Crystal record: Sn2Se3 (P-3m1)

The starting structure is a calculated one from the Alexandria database (agm002185434).

r2SCAN+D3(BJ): meta-GGA DFT (our DFT code), gave the structure
rVV10: plane-wave DFT (our DFT code), relaxed for itself

Computing times, on virtual CPUs of a shared AMD EPYC server
Method | k-points | One run
r2SCAN+D3(BJ) (our DFT code) | 11×11×4 | 39 s on 1 CPU
r2SCAN+D3(BJ) (VASP) | 11×11×4 | not given
rVV10 (our DFT code) | 11×11×4 | 27 s on 1 CPU
MS0 (VASP) | 11×11×4 | not given
r2SCAN+rVV10 (VASP) | 11×11×4 | not given
HSE06+D3(BJ) (our DFT code) | 10×10×4 | 75 s on 6 CPUs
HSE12s (our DFT code) | 10×10×4 | 89 s on 6 CPUs
One run is the wall time to compute the 5-atom cell from scratch, at fixed geometry with those k-points, plus any analysis of its bands, orbitals and charges, which differs between methods.

The density of states is a broadened average over interpolated bands, and can be 20% or more from the value at the Fermi level itself.

Property | r2SCAN+D3(BJ) | rVV10
Formation energy (eV/atom) | −0.433 | −0.374
Volume per atom (Å³) | 26.08 | 27.42
Bulk modulus (GPa) | n/a | 41
Density of states at E_F (states/eV per atom) | 0.35 | 0.46
Shear modulus (GPa) | n/a | 14
Highest phonon at Γ (cm⁻¹) | n/a | 187

It has no band gap in r2SCAN+D3(BJ), and the states at the Fermi level are mainly Se p and Sn s. It has none in HSE06+D3(BJ) or HSE12s either.

At 0 K, rVV10 finds no imaginary vibration at the zone centre.

Trigonal, P-3m1 (No. 164), with a = 3.997 Å, c = 9.427 Å
Se 1a (0, 0, 0), 2d (2/3, 1/3, 0.346)
Sn 2d (1/3, 2/3, 0.190)